AlGa3N3P (Pm)

This crystal was derived from Al4N3P (Pm; itself made from AlN by substitution) by replacing 75% of the Al by Ga in an ordered pattern.

How was it computed?
Structure relaxed by r2SCAN in the program VASP. Also run on that structure: the hybrid HSE06 (PySCF). Relaxed separately: PBEsol (VASP).

Computing times, on virtual CPUs of a shared Intel Xeon server
Method | k-points | One run
r2SCAN (VASP) | 5×8×5 | not given
PBEsol (VASP) | 5×8×5 | not given
mBJ (VASP) | 5×8×5 | not given
HSE06 (PySCF) | 3×5×3 | 4.6 h on 1 CPU
One run is the wall time to compute the 8-atom cell from scratch, at fixed geometry with those k-points, plus any analysis of its bands, orbitals and charges, which differs between methods.

The formation energy's elemental references include orthorhombic P.

Where are the atoms?
{"space_group": "Pm (No. 6)", "abc_angstrom": [5.453, 3.337, 5.816], "angles": [90, 90.18, 90], "sites": [["N", "1a", 0.1169, 0, 0.8215], ["N", "1b", 0.6151, 0.5, 0.6609], ["N", "1b", 0.1325, 0.5, 0.3481], ["Ga", "1a", 0.4819, 0, 0.8018], ["Ga", "1b", 0.9837, 0.5, 0.6661], ["Al", "1b", 0.4738, 0.5, 0.3714], ["Ga", "1a", 0.0468, 0, 0.1676], ["P", "1a", 0.6294, 0, 0.1625]]}

Al has 2 N at 1.85 to 1.87 and 2 P at 2.23 Å.

What does the calculation predict?
Property | Method and value
Band gap (eV) | r2SCAN gives 0.00, HSE06 gives 0.48, PBEsol gives 0.00
Formation energy (eV/atom) | r2SCAN gives −0.597, PBEsol gives −0.518
Volume per atom (Å³) | r2SCAN gives 13.23, PBEsol gives 13.16

It has no band gap in r2SCAN. mBJ in the program VASP disagrees on the band gap, giving 0.84 eV.

What is known of its stability?
At 0 K, the machine-learned potential SevenNet-l3i5 finds no imaginary vibration in a supercell of 32 atoms. Its r2SCAN energy of mixing from Al4N3P and Ga4N3P in the Pm structure is +27 meV/atom.